Relaxed structures: LaGaSe2

Biaxial strain was applied to LaGaSe2 in the (001) plane. Positive strain is tensile. Indices refer to the conventional cell of the ordered crystal (P21). The atoms and the rest of the lattice relaxed, so that the only stress is the imposed one.

LaGaSe2 (P21), relaxed in HSE06 (our DFT code):
{"group": "P2_1", "cell": {"a": 4.144, "b": 6.906, "c": 7.276, "beta": 105.77}, "sites": [["Ga", "2a", 0.2268, 0.5538, 0.2756], ["La", "2a", 0.0943, 0.9972, 0.1862], ["Se", "2a", 0.2684, 0.316, 0.5393], ["Se", "2a", 0.46, 0.8139, 0.9115]]}

LaGaSe2 (P21), relaxed in LDA (VASP):
{"group": "P2_1", "cell": {"a": 4.031, "b": 6.769, "c": 7.135, "beta": 106.22}, "sites": [["Ga", "2a", 0.1818, 0.5544, 0.2734], ["La", "2a", 0.0952, 0.0012, 0.1882], ["Se", "2a", 0.2659, 0.3071, 0.5396], ["Se", "2a", 0.4566, 0.8183, 0.9124]]}

LaGaSe2 (P21), +1% biaxial strain in the (001) plane, relaxed in HSE06 (our DFT code):
{"group": "P2_1", "cell": {"a": 4.185, "b": 6.975, "c": 7.245, "beta": 105.85}, "sites": [["Ga", "2a", 0.2344, 0.5538, 0.2756], ["La", "2a", 0.0941, 0.9967, 0.1855], ["Se", "2a", 0.2705, 0.3177, 0.5402], ["Se", "2a", 0.4613, 0.8128, 0.9115]]}

LaGaSe2 (P21), +1% biaxial strain in the (001) plane, relaxed in PBEsol (our DFT code):
{"group": "P2_1", "cell": {"a": 4.095, "b": 6.903, "c": 7.164, "beta": 106.21}, "sites": [["Ga", "2a", 0.1967, 0.5547, 0.274], ["La", "2a", 0.0949, 0.0006, 0.1875], ["Se", "2a", 0.267, 0.3101, 0.5405], ["Se", "2a", 0.4582, 0.8157, 0.9135]]}

LaGaSe2 (P21), +1% biaxial strain in the (001) plane, relaxed in r2SCAN (our DFT code):
{"group": "P2_1", "cell": {"a": 4.225, "b": 6.966, "c": 7.25, "beta": 105.92}, "sites": [["Ga", "2a", 0.2505, 0.5539, 0.2756], ["La", "2a", 0.0939, 0.9965, 0.1861], ["Se", "2a", 0.2713, 0.3178, 0.5393], ["Se", "2a", 0.4624, 0.8127, 0.9109]]}

LaGaSe2 (P21), +1% biaxial strain in the (001) plane, relaxed in LDA (VASP):
{"group": "P2_1", "cell": {"a": 4.07, "b": 6.838, "c": 7.099, "beta": 106.31}, "sites": [["Ga", "2a", 0.1999, 0.5551, 0.2738], ["La", "2a", 0.095, 0.0007, 0.1875], ["Se", "2a", 0.2659, 0.3087, 0.54], ["Se", "2a", 0.4575, 0.8166, 0.9126]]}

LaGaSe2 (P21), +2% biaxial strain in the (001) plane, relaxed in HSE06 (our DFT code):
{"group": "P2_1", "cell": {"a": 4.226, "b": 7.044, "c": 7.214, "beta": 105.92}, "sites": [["Ga", "2a", 0.2407, 0.5536, 0.2755], ["La", "2a", 0.094, 0.9962, 0.1849], ["Se", "2a", 0.273, 0.3194, 0.5412], ["Se", "2a", 0.4628, 0.8118, 0.9115]]}

LaGaSe2 (P21), +2% biaxial strain in the (001) plane, relaxed in PBEsol (our DFT code):
{"group": "P2_1", "cell": {"a": 4.135, "b": 6.971, "c": 7.13, "beta": 106.27}, "sites": [["Ga", "2a", 0.2129, 0.5552, 0.2742], ["La", "2a", 0.0948, 0, 0.1869], ["Se", "2a", 0.2679, 0.3117, 0.5408], ["Se", "2a", 0.4595, 0.8142, 0.9138]]}

LaGaSe2 (P21), +2% biaxial strain in the (001) plane, relaxed in r2SCAN (our DFT code):
{"group": "P2_1", "cell": {"a": 4.267, "b": 7.034, "c": 7.218, "beta": 106.05}, "sites": [["Ga", "2a", 0.2558, 0.5538, 0.2754], ["La", "2a", 0.094, 0.9961, 0.1857], ["Se", "2a", 0.2735, 0.3193, 0.5402], ["Se", "2a", 0.464, 0.8119, 0.911]]}

LaGaSe2 (P21), +2% biaxial strain in the (001) plane, relaxed in LDA (VASP):
{"group": "P2_1", "cell": {"a": 4.111, "b": 6.906, "c": 7.062, "beta": 106.39}, "sites": [["Ga", "2a", 0.2157, 0.5557, 0.274], ["La", "2a", 0.0949, 0.0001, 0.1871], ["Se", "2a", 0.2666, 0.3102, 0.5402], ["Se", "2a", 0.4587, 0.815, 0.9128]]}

LaGaSe2 (P21), +3% biaxial strain in the (001) plane, relaxed in HSE06 (our DFT code):
{"group": "P2_1", "cell": {"a": 4.268, "b": 7.113, "c": 7.186, "beta": 106.0}, "sites": [["Ga", "2a", 0.2468, 0.5533, 0.2754], ["La", "2a", 0.0942, 0.9956, 0.1844], ["Se", "2a", 0.2754, 0.3211, 0.5422], ["Se", "2a", 0.4645, 0.8111, 0.9115]]}

LaGaSe2 (P21), +3% biaxial strain in the (001) plane, relaxed in PBEsol (our DFT code):
{"group": "P2_1", "cell": {"a": 4.176, "b": 7.039, "c": 7.097, "beta": 106.33}, "sites": [["Ga", "2a", 0.225, 0.5555, 0.2742], ["La", "2a", 0.0948, 0.9994, 0.1866], ["Se", "2a", 0.2694, 0.3132, 0.5412], ["Se", "2a", 0.4609, 0.813, 0.914]]}

LaGaSe2 (P21), +3% biaxial strain in the (001) plane, relaxed in r2SCAN (our DFT code):
{"group": "P2_1", "cell": {"a": 4.309, "b": 7.103, "c": 7.188, "beta": 106.16}, "sites": [["Ga", "2a", 0.2605, 0.5534, 0.2751], ["La", "2a", 0.0943, 0.9955, 0.1855], ["Se", "2a", 0.2759, 0.3207, 0.541], ["Se", "2a", 0.4658, 0.8113, 0.911]]}

LaGaSe2 (P21), +3% biaxial strain in the (001) plane, relaxed in LDA (VASP):
{"group": "P2_1", "cell": {"a": 4.151, "b": 6.974, "c": 7.028, "beta": 106.46}, "sites": [["Ga", "2a", 0.2277, 0.5561, 0.274], ["La", "2a", 0.0948, 0.9995, 0.1868], ["Se", "2a", 0.2679, 0.3116, 0.5404], ["Se", "2a", 0.46, 0.8138, 0.9131]]}

LaGaSe2 (P21), +3% biaxial strain in the (001) plane, other dimensions held, relaxed in HSE06 (our DFT code):
{"group": "P2_1", "cell": {"a": 4.268, "b": 7.113, "c": 7.294, "beta": 106.23}, "sites": [["Ga", "2a", 0.2439, 0.5522, 0.2761], ["La", "2a", 0.0934, 0.9948, 0.1835], ["Se", "2a", 0.2763, 0.3239, 0.5431], ["Se", "2a", 0.4654, 0.8101, 0.9116]]}

LaGaSe2 (P21), +3% biaxial strain in the (001) plane, other dimensions held, relaxed in PBEsol (our DFT code):
{"group": "P2_1", "cell": {"a": 4.176, "b": 7.039, "c": 7.218, "beta": 106.62}, "sites": [["Ga", "2a", 0.2203, 0.5541, 0.2745], ["La", "2a", 0.0946, 0.999, 0.1859], ["Se", "2a", 0.2694, 0.3156, 0.5417], ["Se", "2a", 0.4615, 0.8124, 0.9147]]}

LaGaSe2 (P21), +3% biaxial strain in the (001) plane, other dimensions held, relaxed in r2SCAN (our DFT code):
{"group": "P2_1", "cell": {"a": 4.308, "b": 7.103, "c": 7.302, "beta": 106.29}, "sites": [["Ga", "2a", 0.2583, 0.5523, 0.2756], ["La", "2a", 0.0936, 0.9948, 0.1849], ["Se", "2a", 0.2771, 0.3235, 0.5416], ["Se", "2a", 0.4672, 0.8103, 0.9114]]}

LaGaSe2 (P21), +3% biaxial strain in the (001) plane, other dimensions held, relaxed in LDA (VASP):
{"group": "P2_1", "cell": {"a": 4.151, "b": 6.974, "c": 7.154, "beta": 106.67}, "sites": [["Ga", "2a", 0.2243, 0.5547, 0.274], ["La", "2a", 0.0948, 0.9991, 0.1864], ["Se", "2a", 0.2679, 0.3139, 0.5405], ["Se", "2a", 0.4608, 0.8133, 0.9141]]}
